Trigonal NbReS4 from first principles

NbReS4 was derived from NbWS4 (R3m; itself made from WS2 by substitution) by replacing W by Re.

Structure relaxed by r2SCAN+D3(BJ) in the program VASP. Relaxed separately: rev-vdW-DF2 (VASP).

Computing times, on virtual CPUs of a shared Intel Xeon server
Method | k-points | One run
r2SCAN+D3(BJ) (VASP) | 14×14×14 | not given
rev-vdW-DF2 (VASP) | 14×14×14 | not given
v2-sregTM (VASP) | 14×14×14 | not given
TPSS (VASP) | 14×14×14 | not given
PBEsol+DMFT (w2dynamics) | 12×12×12 | 17 min on 8 CPUs
One run is the wall time to compute the 6-atom cell from scratch, at fixed geometry with those k-points, plus any analysis of its bands, orbitals and charges, which differs between methods. DMFT's k-points and times are for primitive cells, which can have fewer atoms, and one run covers its bands and all the iterations of its loop.

A machine-learned potential finds that this structure, once disturbed, distorts and gains at least 23 meV per atom. The formation energy's elemental references include the S8 molecule. The density of states is a broadened average over interpolated bands, and can be 20% or more from the value at the Fermi level itself.

The crystal is trigonal (R3m). Its primitive cell in extended XYZ format, in Å:
6
Lattice="1.6441 2.8477 0 -1.6441 2.8477 0 0 -1.8985 11.6192" pbc="T T T"
S 0 0 10.173
S 0 1.898 1.465
S 0 3.797 4.215
S 0 3.797 7.337
Nb 0 1.898 5.778
Re 0 0 0.009

Method | Formation energy (eV/atom) | Volume per atom (Å³) | Density of states at E_F (states/eV per atom)
r2SCAN+D3(BJ) | −0.868 | 18.13 | 0.62
rev-vdW-DF2 | −0.839 | 17.96 | 0.68

It has no band gap in r2SCAN+D3(BJ), and the states at the Fermi level are mainly Re d and Nb d. Dynamical mean-field theory (PBEsol+DMFT in w2dynamics; U = 3 eV and J = 0.48 eV on Nb d; a static U of 3 eV on S p) describes the paramagnet at 600 K. Such results depend on U and J, and some true Mott insulators stay metals. The paramagnet is a Fermi liquid. It has a mass enhancement of 1.1 and no large unscreened d moment.